Relaxed structures: B2NAs

A uniaxial stress strained B2NAs along [001]. Positive strain is tensile. Indices refer to the conventional cell of the ordered crystal (P-4m2). The atoms and the rest of the lattice relaxed, so that the only stress is the imposed one.

B2NAs (P-4m2), relaxed in HSE06 (VASP):
{"group": "P-4m2", "cell": {"a": 2.971, "c": 4.267}, "sites": [["As", "1b", 0.5, 0.5, 0], ["B", "2g", 0, 0.5, 0.3039], ["N", "1d", 0, 0, 0.5]]}

B2NAs (P-4m2), relaxed in optPBE-vdW (VASP):
{"group": "P-4m2", "cell": {"a": 3.014, "c": 4.322}, "sites": [["As", "1b", 0.5, 0.5, 0], ["B", "2g", 0, 0.5, 0.3024], ["N", "1d", 0, 0, 0.5]]}

B2NAs (P-4m2), relaxed in r2SCAN+rVV10 (VASP):
{"group": "P-4m2", "cell": {"a": 2.987, "c": 4.275}, "sites": [["As", "1b", 0.5, 0.5, 0], ["B", "2g", 0, 0.5, 0.3022], ["N", "1d", 0, 0, 0.5]]}

B2NAs (P-4m2), -1.6% uniaxial strain along [001], relaxed in HSE06 (VASP):
{"group": "P-4m2", "cell": {"a": 2.982, "c": 4.199}, "sites": [["As", "1b", 0.5, 0.5, 0], ["B", "2g", 0, 0.5, 0.3042], ["N", "1d", 0, 0, 0.5]]}

B2NAs (P-4m2), -1.6% uniaxial strain along [001], relaxed in PBEsol (VASP):
{"group": "P-4m2", "cell": {"a": 2.984, "c": 4.21}, "sites": [["As", "1b", 0.5, 0.5, 0], ["B", "2g", 0, 0.5, 0.3059], ["N", "1d", 0, 0, 0.5]]}

B2NAs (P-4m2), -1.6% uniaxial strain along [001], relaxed in r2SCAN (VASP):
{"group": "P-4m2", "cell": {"a": 3.001, "c": 4.211}, "sites": [["As", "1b", 0.5, 0.5, 0], ["B", "2g", 0, 0.5, 0.3021], ["N", "1d", 0, 0, 0.5]]}

B2NAs (P-4m2), -1.6% uniaxial strain along [001], relaxed in optPBE-vdW (VASP):
{"group": "P-4m2", "cell": {"a": 3.024, "c": 4.253}, "sites": [["As", "1b", 0.5, 0.5, 0], ["B", "2g", 0, 0.5, 0.3026], ["N", "1d", 0, 0, 0.5]]}

B2NAs (P-4m2), -1.6% uniaxial strain along [001], relaxed in r2SCAN+rVV10 (VASP):
{"group": "P-4m2", "cell": {"a": 2.997, "c": 4.207}, "sites": [["As", "1b", 0.5, 0.5, 0], ["B", "2g", 0, 0.5, 0.3025], ["N", "1d", 0, 0, 0.5]]}

B2NAs (P-4m2), -0.8% uniaxial strain along [001], relaxed in HSE06 (VASP):
{"group": "P-4m2", "cell": {"a": 2.976, "c": 4.233}, "sites": [["As", "1b", 0.5, 0.5, 0], ["B", "2g", 0, 0.5, 0.3041], ["N", "1d", 0, 0, 0.5]]}

B2NAs (P-4m2), -0.8% uniaxial strain along [001], relaxed in PBEsol (VASP):
{"group": "P-4m2", "cell": {"a": 2.978, "c": 4.244}, "sites": [["As", "1b", 0.5, 0.5, 0], ["B", "2g", 0, 0.5, 0.3057], ["N", "1d", 0, 0, 0.5]]}

B2NAs (P-4m2), -0.8% uniaxial strain along [001], relaxed in r2SCAN (VASP):
{"group": "P-4m2", "cell": {"a": 2.996, "c": 4.245}, "sites": [["As", "1b", 0.5, 0.5, 0], ["B", "2g", 0, 0.5, 0.302], ["N", "1d", 0, 0, 0.5]]}

B2NAs (P-4m2), -0.8% uniaxial strain along [001], relaxed in optPBE-vdW (VASP):
{"group": "P-4m2", "cell": {"a": 3.019, "c": 4.288}, "sites": [["As", "1b", 0.5, 0.5, 0], ["B", "2g", 0, 0.5, 0.3025], ["N", "1d", 0, 0, 0.5]]}

B2NAs (P-4m2), -0.8% uniaxial strain along [001], relaxed in r2SCAN+rVV10 (VASP):
{"group": "P-4m2", "cell": {"a": 2.992, "c": 4.241}, "sites": [["As", "1b", 0.5, 0.5, 0], ["B", "2g", 0, 0.5, 0.3023], ["N", "1d", 0, 0, 0.5]]}

B2NAs (P-4m2), +0.8% uniaxial strain along [001], relaxed in HSE06 (VASP):
{"group": "P-4m2", "cell": {"a": 2.966, "c": 4.301}, "sites": [["As", "1b", 0.5, 0.5, 0], ["B", "2g", 0, 0.5, 0.3038], ["N", "1d", 0, 0, 0.5]]}

B2NAs (P-4m2), +0.8% uniaxial strain along [001], relaxed in PBEsol (VASP):
{"group": "P-4m2", "cell": {"a": 2.968, "c": 4.312}, "sites": [["As", "1b", 0.5, 0.5, 0], ["B", "2g", 0, 0.5, 0.3054], ["N", "1d", 0, 0, 0.5]]}

B2NAs (P-4m2), +0.8% uniaxial strain along [001], relaxed in r2SCAN (VASP):
{"group": "P-4m2", "cell": {"a": 2.986, "c": 4.314}, "sites": [["As", "1b", 0.5, 0.5, 0], ["B", "2g", 0, 0.5, 0.3017], ["N", "1d", 0, 0, 0.5]]}

B2NAs (P-4m2), +0.8% uniaxial strain along [001], relaxed in optPBE-vdW (VASP):
{"group": "P-4m2", "cell": {"a": 3.009, "c": 4.357}, "sites": [["As", "1b", 0.5, 0.5, 0], ["B", "2g", 0, 0.5, 0.3022], ["N", "1d", 0, 0, 0.5]]}

B2NAs (P-4m2), +0.8% uniaxial strain along [001], relaxed in r2SCAN+rVV10 (VASP):
{"group": "P-4m2", "cell": {"a": 2.982, "c": 4.309}, "sites": [["As", "1b", 0.5, 0.5, 0], ["B", "2g", 0, 0.5, 0.3021], ["N", "1d", 0, 0, 0.5]]}

B2NAs (P-4m2), +1.6% uniaxial strain along [001], relaxed in HSE06 (VASP):
{"group": "P-4m2", "cell": {"a": 2.962, "c": 4.335}, "sites": [["As", "1b", 0.5, 0.5, 0], ["B", "2g", 0, 0.5, 0.3037], ["N", "1d", 0, 0, 0.5]]}

B2NAs (P-4m2), +1.6% uniaxial strain along [001], relaxed in PBEsol (VASP):
{"group": "P-4m2", "cell": {"a": 2.963, "c": 4.347}, "sites": [["As", "1b", 0.5, 0.5, 0], ["B", "2g", 0, 0.5, 0.3052], ["N", "1d", 0, 0, 0.5]]}

B2NAs (P-4m2), +1.6% uniaxial strain along [001], relaxed in r2SCAN (VASP):
{"group": "P-4m2", "cell": {"a": 2.982, "c": 4.348}, "sites": [["As", "1b", 0.5, 0.5, 0], ["B", "2g", 0, 0.5, 0.3016], ["N", "1d", 0, 0, 0.5]]}

B2NAs (P-4m2), +1.6% uniaxial strain along [001], relaxed in optPBE-vdW (VASP):
{"group": "P-4m2", "cell": {"a": 3.004, "c": 4.391}, "sites": [["As", "1b", 0.5, 0.5, 0], ["B", "2g", 0, 0.5, 0.3021], ["N", "1d", 0, 0, 0.5]]}

B2NAs (P-4m2), +1.6% uniaxial strain along [001], relaxed in r2SCAN+rVV10 (VASP):
{"group": "P-4m2", "cell": {"a": 2.978, "c": 4.344}, "sites": [["As", "1b", 0.5, 0.5, 0], ["B", "2g", 0, 0.5, 0.3019], ["N", "1d", 0, 0, 0.5]]}

B2NAs (P-4m2), +1.6% uniaxial strain along [001], other dimensions held, relaxed in HSE06 (VASP):
{"group": "P-4m2", "cell": {"a": 2.971, "c": 4.335}, "sites": [["As", "1b", 0.5, 0.5, 0], ["B", "2g", 0, 0.5, 0.3034], ["N", "1d", 0, 0, 0.5]]}

B2NAs (P-4m2), +1.6% uniaxial strain along [001], other dimensions held, relaxed in PBEsol (VASP):
{"group": "P-4m2", "cell": {"a": 2.973, "c": 4.347}, "sites": [["As", "1b", 0.5, 0.5, 0], ["B", "2g", 0, 0.5, 0.3049], ["N", "1d", 0, 0, 0.5]]}

B2NAs (P-4m2), +1.6% uniaxial strain along [001], other dimensions held, relaxed in r2SCAN (VASP):
{"group": "P-4m2", "cell": {"a": 2.991, "c": 4.348}, "sites": [["As", "1b", 0.5, 0.5, 0], ["B", "2g", 0, 0.5, 0.3012], ["N", "1d", 0, 0, 0.5]]}

B2NAs (P-4m2), +1.6% uniaxial strain along [001], other dimensions held, relaxed in optPBE-vdW (VASP):
{"group": "P-4m2", "cell": {"a": 3.014, "c": 4.391}, "sites": [["As", "1b", 0.5, 0.5, 0], ["B", "2g", 0, 0.5, 0.3018], ["N", "1d", 0, 0, 0.5]]}

B2NAs (P-4m2), +1.6% uniaxial strain along [001], other dimensions held, relaxed in r2SCAN+rVV10 (VASP):
{"group": "P-4m2", "cell": {"a": 2.987, "c": 4.344}, "sites": [["As", "1b", 0.5, 0.5, 0], ["B", "2g", 0, 0.5, 0.3016], ["N", "1d", 0, 0, 0.5]]}
